Crystal record: ZrMoN2 (Pmmn)

This crystal was built from ZrTiN2 (Pmmn; itself made from TiN by substitution) by replacing Ti by Mo.

Our DFT code relaxed the cell in r2SCAN, with our DFT code's soft PAW datasets, plane waves to 500 eV, Gaussian smearing of 0.1 eV. That geometry also served for the hybrid HSE06 (our DFT code) and the hybrid HISS+SOC (our DFT code). A copy was also relaxed with PBEsol (our DFT code).

Computing times, on virtual CPUs of a shared AMD EPYC server
Method | k-points | One run
r2SCAN (our DFT code) | 12×9×6 | 50 s on 1 CPU
PBEsol (our DFT code) | 12×9×6 | 33 s on 1 CPU
MN15-L (VASP) | 12×9×6 | not given
r2SCAN+D3(BJ) (our DFT code) | 12×9×6 | 62 s on 1 CPU
HSE06 (our DFT code) | 10×7×5 | 38 s on 4 CPUs
HISS+SOC (our DFT code) | 10×7×5 | 5.9 min on 12 CPUs
PBEsol+DMFT (w2dynamics) | 12×8×6 | not given
One run is the wall time to compute the 8-atom cell from scratch, at fixed geometry with those k-points, plus any analysis of its bands, orbitals and charges, which differs between methods. DMFT's k-points and times are for primitive cells, which can have fewer atoms, and one run covers its bands and all the iterations of its loop.

A machine-learned potential finds that this structure, once disturbed, distorts and gains at least 27 meV per atom. HSE06 tends to make a metal's bands too wide and its moments too large, so a GGA is often nearer to measurement. HISS+SOC tends to make a metal's bands too wide and its moments too large, so a GGA is often nearer to measurement. HISS is a doubly range-separated hybrid on PBE, with exact exchange only at middle range. The density of states is a broadened average over interpolated bands, and can be 20% or more from the value at the Fermi level itself.

{"space_group": "Pmmn (No. 59, origin choice 1)", "abc_angstrom": [3.142, 4.408, 6.357], "angles": [90, 90, 90], "sites": [["N", "2b", 0, 0.5, 0.4003], ["N", "2b", 0.5, 0, 0.1098], ["Mo", "2a", 0, 0, 0.3508], ["Zr", "2a", 0, 0, 0.8504]]}

At 0 K, PBEsol finds it unstable, with imaginary vibration at the zone centre (down to 189i cm⁻¹).

Property | Method and value
Formation energy (eV/atom) | r2SCAN gives −1.089, PBEsol gives −1.124
Volume per atom (Å³) | r2SCAN gives 11.01, PBEsol gives 10.75
Density of states at E_F (states/eV per atom) | r2SCAN gives 0.52, HSE06 gives 0.43, PBEsol gives 0.53, HISS+SOC gives 0.41
Highest phonon at Γ (cm⁻¹) | PBEsol gives 580

It has no band gap in r2SCAN, and the states at the Fermi level are mainly Mo d. It has none in HSE06 or HISS+SOC either. Dynamical mean-field theory (PBEsol+DMFT in w2dynamics; U = 3.7 eV and J = 0.53 eV on Mo d; a static U of 6 eV on N p) describes the paramagnet at 600 K. Such results depend on U and J, and some true Mott insulators stay metals. The paramagnet is a Fermi liquid. It has a mass enhancement of 1.3 and no large unscreened d moment.